Relaxed structures: Cu3AsSe4

In Cu3AsSe4, one Se atom in 16 was replaced by P, Br or Bi. All runs used one cell of 32 atoms, in which the atoms and the lattice relaxed.

P substituting for Se in Cu3AsSe4 (I-42m), 1 in 16, relaxed in r2SCAN:
32
Lattice="5.531 -5.531 0.01 5.539 5.539 0 0.0139 5.5251 11.0352" pbc="T T T"
Cu 5.532 0.007 0.013
As 2.767 2.772 0.007
As 8.215 2.863 0.104
Cu 5.628 5.45 0.062
Se 6.9 -1.361 1.446
Se 4.17 1.369 1.436
Se 9.704 1.374 1.386
P 6.885 4.193 1.432
Cu 2.685 -0.07 2.654
Cu 5.609 2.854 2.654
Cu 5.51 -2.777 2.77
Cu 8.316 0.029 2.77
Se 4.096 -1.383 4.068
Se 1.414 1.396 4.083
Se 6.922 1.443 4.068
Se 4.143 4.125 4.083
As 5.556 -0.017 5.506
Cu 2.784 2.755 5.513
Cu 8.308 2.77 5.513
As 5.55 5.528 5.513
Se 4.156 1.383 6.937
Se 4.137 6.941 6.933
Se 1.428 4.111 6.955
Se 6.95 4.128 6.967
Cu 5.537 2.752 8.304
Cu 2.796 5.523 8.288
Cu 8.326 5.541 8.304
Cu 5.555 8.282 8.288
Se 6.91 1.344 9.634
Se 9.734 4.168 9.634
Se 4.165 4.145 9.657
Se 6.933 6.913 9.657

P substituting for Se in Cu3AsSe4 (I-42m), 1 in 16, relaxed in PBEsol:
32
Lattice="5.4971 -5.4971 0.0121 5.5079 5.5079 0 0.0173 5.4906 10.9461" pbc="T T T"
As 2.752 2.756 0.005
As 8.166 2.85 0.106
Cu 5.584 5.431 0.063
Se 6.837 -1.329 1.45
Se 4.17 1.338 1.433
Se 9.662 1.354 1.397
P 6.828 4.188 1.44
Cu 2.679 -0.056 2.638
Cu 5.564 2.829 2.638
Cu 5.481 -2.758 2.751
Cu 8.266 0.027 2.751
Se 4.051 -1.395 4.025
Se 1.426 1.406 4.034
Se 6.902 1.457 4.025
Se 4.102 4.082 4.034
As 5.526 -0.018 5.46
Cu 2.772 2.736 5.465
Cu 8.26 2.756 5.473
As 5.521 5.495 5.474
Se 4.115 1.393 6.893
Se 1.442 4.066 6.906
Se 6.934 4.082 6.933
Se 4.094 6.922 6.895
Cu 5.509 2.731 8.237
Cu 2.781 5.488 8.219
Cu 8.284 5.507 8.237
Cu 5.527 8.235 8.219
Se 6.848 1.309 9.548
Se 9.707 4.168 9.548
Se 4.16 4.135 9.563
Se 6.881 6.856 9.563
Cu 5.521 5.495 10.95

Br substituting for Se in Cu3AsSe4 (I-42m), 1 in 16, relaxed in r2SCAN:
32
Lattice="5.5878 -5.5878 -0.1231 5.521 5.521 0 -0.1547 5.6757 11.2786" pbc="T T T"
Se 9.641 1.401 1.199
Se 6.943 -1.422 1.331
Se 4.21 1.311 1.374
Br 6.539 4.503 1.83
Cu 5.47 -2.755 2.629
Cu 8.276 0.051 2.629
Cu 2.808 0.267 2.984
Cu 5.254 2.713 2.984
Se 4.115 -1.375 4.058
Se 6.896 1.405 4.058
Se 1.303 1.598 4.25
Se 3.923 4.218 4.25
As 5.491 0.03 5.538
Cu 8.269 2.773 5.472
As 5.471 5.571 5.609
Cu 2.646 2.875 5.744
Se 4.08 1.441 7.019
Se 6.938 4.103 6.955
Se 4.056 6.986 7.029
Se 1.282 4.239 7.165
Cu 5.571 2.73 8.332
Cu 8.312 5.471 8.332
Cu 2.767 5.572 8.454
Cu 5.469 8.275 8.454
Se 6.909 1.326 9.701
Se 4.19 4.121 9.689
Se 9.715 4.133 9.701
Se 6.921 6.852 9.689
Cu 5.341 0.18 11.058
As 2.55 2.971 11.09
Cu 5.439 5.603 11.164
As 2.637 8.405 11.274

Br substituting for Se in Cu3AsSe4 (I-42m), 1 in 16, relaxed in PBEsol:
32
Lattice="5.5527 -5.5527 -0.1137 5.4879 5.4879 0 -0.1447 5.6326 11.164" pbc="T T T"
Se 9.601 1.375 1.206
Se 6.877 -1.389 1.332
Se 4.198 1.29 1.373
Br 6.505 4.471 1.804
Cu 5.444 -2.744 2.612
Cu 8.232 0.044 2.612
Cu 2.793 0.244 2.943
Cu 5.243 2.695 2.943
Se 4.078 -1.391 4.009
Se 6.879 1.41 4.009
Se 1.324 1.6 4.184
Se 3.888 4.164 4.184
Cu 8.227 2.748 5.428
As 5.457 0.031 5.489
As 5.445 5.531 5.544
Cu 2.628 2.86 5.688
Se 6.916 4.06 6.903
Se 4.033 1.455 6.968
Se 4.022 6.954 6.974
Se 1.296 4.192 7.111
Cu 5.539 2.714 8.254
Cu 8.262 5.437 8.254
Cu 2.76 5.534 8.375
Cu 5.442 8.216 8.375
Se 6.856 1.3 9.593
Se 4.181 4.105 9.597
Se 9.676 4.119 9.593
Se 6.871 6.795 9.597
Cu 5.324 0.163 10.96
As 2.534 2.954 11.007
Cu 5.402 5.573 11.055
As 2.624 8.352 11.158

Bi substituting for Se in Cu3AsSe4 (I-42m), 1 in 16, relaxed in r2SCAN:
32
Lattice="5.6129 -5.6129 -0.0139 5.5612 5.5612 0 -0.0395 5.6007 11.1772" pbc="T T T"
As 8.364 -2.802 -0.015
Se 4.244 1.317 1.333
Se 9.768 1.354 1.353
Se 6.948 -1.386 1.463
Bi 6.797 4.325 1.625
Cu 5.513 -2.771 2.761
Cu 8.332 0.049 2.761
Cu 2.926 0.266 2.968
Cu 5.296 2.635 2.968
Se 4.115 -1.396 4.129
Se 6.958 1.446 4.129
Se 1.335 1.528 4.172
Se 4.033 4.226 4.172
As 5.637 -0.075 5.597
Cu 2.789 2.772 5.63
Cu 8.369 2.753 5.575
As 5.583 5.54 5.616
Se 4.205 1.356 6.979
Se 7.026 4.096 7.045
Se 4.147 6.976 6.993
Se 1.428 4.134 7.089
Cu 5.613 2.701 8.355
Cu 2.845 5.535 8.373
Cu 8.421 5.509 8.355
Cu 5.587 8.277 8.373
Se 7.018 1.298 9.674
Se 4.24 4.122 9.7
Se 9.825 4.105 9.674
Se 7 6.882 9.7
Cu 5.445 0.116 10.985
As 2.752 2.809 11.123
Cu 5.608 5.515 11.12

Bi substituting for Se in Cu3AsSe4 (I-42m), 1 in 16, relaxed in PBEsol:
32
Lattice="5.5803 -5.5803 -0.0156 5.5182 5.5182 0 -0.0465 5.5647 11.0878" pbc="T T T"
As 8.302 -2.784 -0.015
Se 4.23 1.288 1.302
Se 9.713 1.324 1.357
Se 6.871 -1.352 1.469
Bi 6.741 4.295 1.644
Cu 5.462 -2.747 2.738
Cu 8.266 0.056 2.738
Cu 2.924 0.297 2.955
Cu 5.222 2.595 2.955
Se 4.059 -1.4 4.084
Se 1.321 1.539 4.121
Se 6.918 1.459 4.084
Se 3.979 4.197 4.121
As 5.6 -0.082 5.544
Cu 8.306 2.731 5.538
Cu 2.775 2.743 5.571
As 5.546 5.49 5.579
Se 4.16 1.358 6.93
Se 4.093 6.944 6.944
Se 7.001 4.035 7.022
Se 1.436 4.082 7.03
Cu 5.574 2.664 8.295
Cu 2.826 5.49 8.298
Cu 8.373 5.463 8.295
Cu 5.547 8.21 8.298
Se 6.962 1.252 9.587
Se 4.225 4.1 9.602
Se 9.784 4.074 9.587
Se 6.936 6.811 9.602
Cu 5.404 0.114 10.905
As 2.725 2.794 11.037
Cu 5.567 5.469 11.011
